Computed properties of MgGa5 (C2/m)

The starting structure is a calculated one from the Alexandria database (agm005545534).

PBEsol: plane-wave DFT (our DFT code), gave the structure
MACE-MPA-0: machine-learned potential, relaxed for itself

Computing times, on virtual CPUs of a shared AMD EPYC server
Method | k-points | One run
PBEsol (our DFT code) | 11×11×7 | 73 s on 1 CPU
TASK (VASP) | 11×11×7 | not given
r2SCAN (GPAW) | 11×11×7 | not given
HSE06 (our DFT code) | 10×10×7 | 56 s on 8 CPUs
MACE-MPA-0 | n/a | under 1 s on 1 CPU
One run is the wall time to compute the 6-atom cell from scratch, at fixed geometry with those k-points, plus any analysis of its bands, orbitals and charges, which differs between methods.

The density of states is a broadened average over interpolated bands, and can be 20% or more from the value at the Fermi level itself.

data_MgGa5
_symmetry_space_group_name_H-M 'C2/m'
_symmetry_Int_Tables_number 12
_cell_length_a 9.662
_cell_length_b 4.011
_cell_length_c 5.866
_cell_angle_alpha 90
_cell_angle_beta 109.65
_cell_angle_gamma 90
loop_
_atom_site_label
_atom_site_fract_x
_atom_site_fract_y
_atom_site_fract_z
Mg1 0 0 0
Ga1 0 0 0.5
Ga2 0.3283 0 0.1638
Ga3 0.334 0 0.6549

Property | PBEsol | MACE-MPA-0
Formation energy (eV/atom) | −0.058 | −0.061
Volume per atom (Å³) | 17.84 | 18.81
Bulk modulus (GPa) | 58 | 46
Density of states at E_F (states/eV per atom) | 0.35 | n/a
Shear modulus (GPa) | 8 | 6
Debye temperature from elasticity (K) | 153 | 137
Highest phonon at Γ (cm⁻¹) | 227 | 200

It has no band gap in PBEsol, and the states at the Fermi level are mainly Ga p and Ga s. It has none in HSE06 either. r2SCAN in our DFT code has no result, as it relaxes the parent to another structure.

At 0 K, PBEsol finds no imaginary vibration at the zone centre.